Relaxed structures: Ca8AuBi5

One point defect at a time was put into Ca8AuBi5: Bi vacancy (site 1 of 2); Ca-on-Bi antisite (site 2 of 2); C interstitial. The perfect cell has 28 atoms. Its lattice was held, and the atoms relaxed.

Ca8AuBi5 (I-4), relaxed in r2SCAN+D3(BJ):
{"group": "I-4", "cell": {"a": 9.505, "c": 9.523}, "sites": [["Au", "2a", 0, 0, 0], ["Bi", "2d", 0, 0.5, 0.75], ["Bi", "8g", 0.131, 0.2508, 0.3669], ["Ca", "8g", 0.0713, 0.3266, 0.0464], ["Ca", "8g", 0.0772, 0.1802, 0.6873]]}

A neutral Bi vacancy (site 1 of 2) in Ca8AuBi5 (I-4), 28-atom cell, spin-polarized, relaxed in r2SCAN:
{"group": "P-4", "cell": {"a": 9.585, "c": 9.605}, "sites": [["Au", "2g", 0, 0.5, 0.2428], ["Bi", "1a", 0, 0, 0], ["Bi", "4h", 0.1417, 0.7481, 0.6212], ["Bi", "4h", 0.2588, 0.3669, 0.8624], ["Ca", "4h", 0.0671, 0.6785, 0.942], ["Ca", "4h", 0.0707, 0.8175, 0.3002], ["Ca", "4h", 0.1716, 0.425, 0.5502], ["Ca", "4h", 0.3131, 0.4222, 0.1818]]}

A neutral Bi vacancy (site 1 of 2) in Ca8AuBi5 (I-4), 28-atom cell, spin-polarized, relaxed in PBEsol (doubtful):
{"group": "P-4", "cell": {"a": 9.473, "c": 9.494}, "sites": [["Au", "2g", 0, 0.5, 0.252], ["Bi", "1a", 0, 0, 0], ["Bi", "4h", 0.137, 0.7483, 0.6208], ["Bi", "4h", 0.2559, 0.3711, 0.8658], ["Ca", "4h", 0.0706, 0.678, 0.9431], ["Ca", "4h", 0.0722, 0.8195, 0.2991], ["Ca", "4h", 0.1742, 0.4252, 0.5486], ["Ca", "4h", 0.3152, 0.4234, 0.1871]]}

A neutral Bi vacancy (site 1 of 2) in Ca8AuBi5 (I-4), 28-atom cell, spin-polarized, relaxed in r2SCAN+D3(BJ):
{"group": "P-4", "cell": {"a": 9.505, "c": 9.523}, "sites": [["Au", "2g", 0, 0.5, 0.2449], ["Bi", "1a", 0, 0, 0], ["Bi", "4h", 0.1411, 0.7495, 0.6217], ["Bi", "4h", 0.2578, 0.3685, 0.8633], ["Ca", "4h", 0.0687, 0.6775, 0.9425], ["Ca", "4h", 0.0723, 0.8189, 0.2999], ["Ca", "4h", 0.173, 0.4263, 0.5496], ["Ca", "4h", 0.3141, 0.4227, 0.184]]}

A neutral Ca-on-Bi antisite (site 2 of 2) in Ca8AuBi5 (I-4), 28-atom cell, spin-polarized, relaxed in r2SCAN:
28
Lattice="0 9.5854 0 9.5854 0 0 0 0 -9.6045" pbc="T T T"
Ca 0.566 6.502 -9.358
Au 0.086 9.571 -9.217
Ca 8.77 3.029 -8.603
Bi 7.113 5.918 -8.453
Bi 2.243 3.67 -8.273
Ca 4.011 6.616 -7.979
Ca 5.331 3.149 -7.779
Bi 4.874 0.055 -7.284
Ca 7.909 8.854 -6.94
Ca 1.876 0.79 -6.813
Bi 1.247 7.322 -6.282
Ca 8.016 5.77 -5.414
Ca 2.142 4.495 -5.22
Au 5.182 4.735 -5.146
Ca 8.618 2.272 -4.929
Ca 4.232 7.822 -4.568
Ca 5.163 1.701 -4.25
Bi 7.285 8.724 -3.761
Bi 2.091 1.353 -3.664
Ca 0.759 7.873 -3.163
Bi 9.481 4.661 -2.695
Ca 6.451 5.306 -2.002
Ca 8.93 1.375 -1.895
Ca 2.908 3.969 -1.687
Bi 3.586 7.068 -1.543
Bi 5.86 2.315 -1.218
Ca 3.02 0.512 -0.57
Ca 6.445 8.771 -0.562

A neutral Ca-on-Bi antisite (site 2 of 2) in Ca8AuBi5 (I-4), 28-atom cell, spin-polarized, relaxed in PBEsol:
28
Lattice="0 9.4733 0 9.4733 0 0 0 0 -9.4939" pbc="T T T"
Ca 0.492 6.461 -9.214
Au 0.026 0.063 -9.144
Ca 8.507 3.018 -8.795
Bi 6.987 5.82 -8.341
Bi 1.945 3.694 -7.812
Ca 3.935 6.527 -7.837
Ca 5.149 3.118 -7.675
Bi 4.831 0.032 -7.284
Ca 1.912 0.727 -6.757
Ca 7.814 8.774 -6.825
Bi 1.26 7.224 -6.172
Ca 7.999 5.765 -5.306
Ca 8.869 2.434 -5.216
Au 5.25 4.855 -5.245
Ca 2.403 4.577 -4.753
Ca 4.207 7.833 -4.51
Ca 5.286 1.825 -4.269
Bi 7.191 8.583 -3.713
Bi 2.187 1.315 -3.629
Ca 0.741 7.799 -3.103
Bi 9.341 4.573 -2.587
Ca 8.777 1.368 -2.088
Ca 6.253 5.173 -2.123
Bi 3.463 6.776 -1.576
Ca 2.71 3.708 -1.337
Bi 5.696 2.214 -1.159
Ca 2.969 0.292 -0.626
Ca 6.425 8.604 -0.564

A neutral Ca-on-Bi antisite (site 2 of 2) in Ca8AuBi5 (I-4), 28-atom cell, spin-polarized, relaxed in r2SCAN+D3(BJ):
28
Lattice="0 9.5049 0 9.5049 0 0 0 0 -9.5235" pbc="T T T"
Ca 0.571 6.429 -9.286
Au 0.081 9.474 -9.151
Ca 8.683 2.999 -8.548
Bi 7.054 5.871 -8.388
Bi 2.223 3.632 -8.213
Ca 3.976 6.558 -7.904
Ca 5.295 3.132 -7.704
Bi 4.836 0.062 -7.219
Ca 7.845 8.772 -6.873
Ca 1.849 0.785 -6.757
Bi 1.236 7.258 -6.225
Ca 7.955 5.715 -5.373
Ca 2.119 4.443 -5.172
Au 5.141 4.693 -5.077
Ca 8.525 2.253 -4.892
Ca 4.178 7.76 -4.526
Ca 5.12 1.678 -4.219
Bi 7.214 8.629 -3.72
Bi 2.073 1.332 -3.635
Ca 0.749 7.806 -3.116
Bi 9.409 4.618 -2.662
Ca 6.396 5.295 -2.012
Ca 8.859 1.372 -1.89
Ca 2.91 3.94 -1.69
Bi 3.554 7.021 -1.519
Bi 5.821 2.311 -1.212
Ca 3 0.527 -0.558
Ca 6.397 8.704 -0.549

A neutral C interstitial in Ca8AuBi5 (I-4), 28-atom cell, relaxed in r2SCAN:
29
Lattice="0 9.5854 0 9.5854 0 0 0 0 -9.6045" pbc="T T T"
Ca 9.199 2.39 -9.249
C 9.32 0.018 -8.797
Ca 9.577 6.045 -8.733
Bi 2.511 3.393 -8.377
Ca 3.385 6.582 -8.146
Ca 5.59 3.258 -7.95
Bi 6.491 6.562 -7.822
Bi 4.969 9.397 -7.434
Ca 1.752 0.51 -6.974
Ca 8.143 9.137 -6.64
Bi 8.205 2.839 -6.218
Bi 1.19 7.066 -5.926
Ca 1.648 4.032 -5.355
Ca 7.853 5.699 -4.963
Ca 4.13 7.863 -4.574
Ca 5.447 1.762 -4.376
Au 4.745 4.799 -4.423
Bi 2.366 1.275 -3.774
Bi 7.15 8.552 -3.541
Ca 8.833 1.895 -3.249
Ca 0.677 7.83 -2.926
Bi 9.427 4.812 -2.153
Ca 2.969 4.093 -1.891
Ca 6.361 5.743 -1.646
Bi 3.479 7.237 -1.524
Bi 6.138 2.55 -1.346
Ca 3.506 0.699 -0.775
Ca 7.151 9.173 -0.385
Au 1.154 8.57 -0.098

A neutral C interstitial in Ca8AuBi5 (I-4), 28-atom cell, relaxed in PBEsol:
29
Lattice="0 9.4733 0 9.4733 0 0 0 0 -9.4939" pbc="T T T"
Ca 9.116 2.316 -9.214
C 9.214 9.455 -8.68
Ca 9.429 5.891 -8.577
Bi 2.483 3.354 -8.279
Ca 3.321 6.521 -8.045
Ca 5.543 3.245 -7.873
Bi 6.391 6.483 -7.679
Bi 4.883 9.351 -7.347
Ca 1.701 0.529 -6.875
Ca 8.034 9.032 -6.558
Bi 8.174 2.841 -6.212
Bi 1.153 7 -5.84
Ca 1.677 4.013 -5.251
Ca 7.756 5.625 -4.878
Ca 4.078 7.761 -4.557
Ca 5.348 1.759 -4.395
Au 4.708 4.751 -4.383
Bi 2.319 1.239 -3.705
Bi 7.032 8.47 -3.499
Ca 8.704 1.879 -3.258
Ca 0.66 7.775 -2.874
Bi 9.35 4.758 -2.134
Ca 2.985 4.027 -1.872
Ca 6.303 5.683 -1.605
Bi 3.464 7.151 -1.518
Bi 6.072 2.52 -1.371
Ca 3.459 0.691 -0.753
Ca 7.055 9.039 -0.364
Au 1.161 8.411 -0.066

A neutral C interstitial in Ca8AuBi5 (I-4), 28-atom cell, relaxed in r2SCAN+D3(BJ):
29
Lattice="0 9.5049 0 9.5049 0 0 0 0 -9.5235" pbc="T T T"
Ca 9.111 2.367 -9.193
C 9.231 0.009 -8.73
Ca 9.487 5.962 -8.64
Bi 2.482 3.368 -8.31
Ca 3.346 6.531 -8.074
Ca 5.538 3.25 -7.859
Bi 6.429 6.505 -7.743
Bi 4.913 9.344 -7.365
Ca 1.718 0.522 -6.903
Ca 8.069 9.056 -6.58
Bi 8.157 2.816 -6.174
Bi 1.172 7.013 -5.869
Ca 1.643 4.004 -5.292
Ca 7.792 5.648 -4.913
Au 4.704 4.749 -4.466
Ca 4.095 7.799 -4.549
Ca 5.399 1.744 -4.353
Bi 2.343 1.253 -3.734
Bi 7.087 8.479 -3.511
Ca 8.756 1.868 -3.218
Ca 0.679 7.778 -2.894
Bi 9.372 4.769 -2.139
Ca 2.981 4.056 -1.888
Ca 6.329 5.698 -1.622
Bi 3.484 7.183 -1.516
Bi 6.083 2.536 -1.332
Ca 3.464 0.706 -0.756
Ca 7.061 9.088 -0.383
Au 1.153 8.476 -0.088
